Relaxed structures: MnNi3Zn2

In MnNi3Zn2, one Zn atom in 8 was replaced by Al or In. All runs used one cell of 24 atoms, in which the atoms and the lattice relaxed.

MnNi3Zn2 (P4/mmm), spin-polarized, relaxed in r2SCAN (VASP):
{"group": "P4/mmm", "cell": {"a": 2.893, "c": 8.52}, "sites": [["Mn", "1a", 0, 0, 0], ["Ni", "1d", 0.5, 0.5, 0.5], ["Ni", "2h", 0.5, 0.5, 0.1688], ["Zn", "2g", 0, 0, 0.3356]]}

MnNi3Zn2 (P4/mmm), spin-polarized, relaxed in PBEsol (VASP):
{"group": "P4/mmm", "cell": {"a": 2.907, "c": 8.214}, "sites": [["Mn", "1a", 0, 0, 0], ["Ni", "1d", 0.5, 0.5, 0.5], ["Ni", "2h", 0.5, 0.5, 0.1646], ["Zn", "2g", 0, 0, 0.3332]]}

Al substituting for Zn in MnNi3Zn2 (P4/mmm), 1 in 8, spin-polarized, relaxed in r2SCAN (VASP):
{"group": "I4mm", "cell": {"a": 5.792, "c": 17.03}, "sites": [["Al", "2a", 0, 0, 0.1681], ["Mn", "2a", 0, 0, 0.5], ["Mn", "2a", 0, 0, 0.9995], ["Mn", "4b", 0, 0.5, 0.4997], ["Ni", "8c", 0.2479, 0.2479, 0.2496], ["Ni", "8c", 0.2484, 0.2484, 0.0848], ["Ni", "8c", 0.2498, 0.2498, 0.9156], ["Zn", "2a", 0, 0, 0.3331], ["Zn", "2a", 0, 0, 0.668], ["Zn", "2a", 0, 0, 0.8319], ["Zn", "4b", 0, 0.5, 0.1679], ["Zn", "4b", 0, 0.5, 0.3321]]}

Al substituting for Zn in MnNi3Zn2 (P4/mmm), 1 in 8, spin-polarized, relaxed in PBEsol (VASP):
{"group": "I4mm", "cell": {"a": 5.825, "c": 16.401}, "sites": [["Al", "2a", 0, 0, 0.1669], ["Mn", "2a", 0, 0, 0.5], ["Mn", "2a", 0, 0, 0.9993], ["Mn", "4b", 0, 0.5, 0.4999], ["Ni", "8c", 0.2482, 0.2482, 0.2497], ["Ni", "8c", 0.2486, 0.2486, 0.0826], ["Ni", "8c", 0.2498, 0.2498, 0.9177], ["Zn", "2a", 0, 0, 0.3344], ["Zn", "2a", 0, 0, 0.6666], ["Zn", "2a", 0, 0, 0.8331], ["Zn", "4b", 0, 0.5, 0.1666], ["Zn", "4b", 0, 0.5, 0.3334]]}

In substituting for Zn in MnNi3Zn2 (P4/mmm), 1 in 8, spin-polarized, relaxed in r2SCAN (VASP):
{"group": "I4mm", "cell": {"a": 5.827, "c": 17.254}, "sites": [["In", "2a", 0, 0, 0.1682], ["Mn", "2a", 0, 0, 0.4968], ["Mn", "2a", 0, 0, 0.9987], ["Mn", "4b", 0, 0.5, 0.4986], ["Ni", "8c", 0.2414, 0.2414, 0.7532], ["Ni", "8c", 0.243, 0.243, 0.5812], ["Ni", "8c", 0.2498, 0.2498, 0.4155], ["Zn", "2a", 0, 0, 0.3335], ["Zn", "2a", 0, 0, 0.6672], ["Zn", "2a", 0, 0, 0.8362], ["Zn", "4b", 0, 0.5, 0.168], ["Zn", "4b", 0, 0.5, 0.3334]]}

In substituting for Zn in MnNi3Zn2 (P4/mmm), 1 in 8, spin-polarized, relaxed in PBEsol (VASP):
{"group": "I4mm", "cell": {"a": 5.858, "c": 16.598}, "sites": [["In", "2a", 0, 0, 0.167], ["Mn", "2a", 0, 0, 0.497], ["Mn", "2a", 0, 0, 0.9986], ["Mn", "4b", 0, 0.5, 0.499], ["Ni", "8c", 0.2415, 0.2415, 0.753], ["Ni", "8c", 0.2426, 0.2426, 0.5794], ["Ni", "8c", 0.25, 0.25, 0.9176], ["Zn", "2a", 0, 0, 0.3347], ["Zn", "2a", 0, 0, 0.666], ["Zn", "2a", 0, 0, 0.837], ["Zn", "4b", 0, 0.5, 0.1666], ["Zn", "4b", 0, 0.5, 0.3343]]}
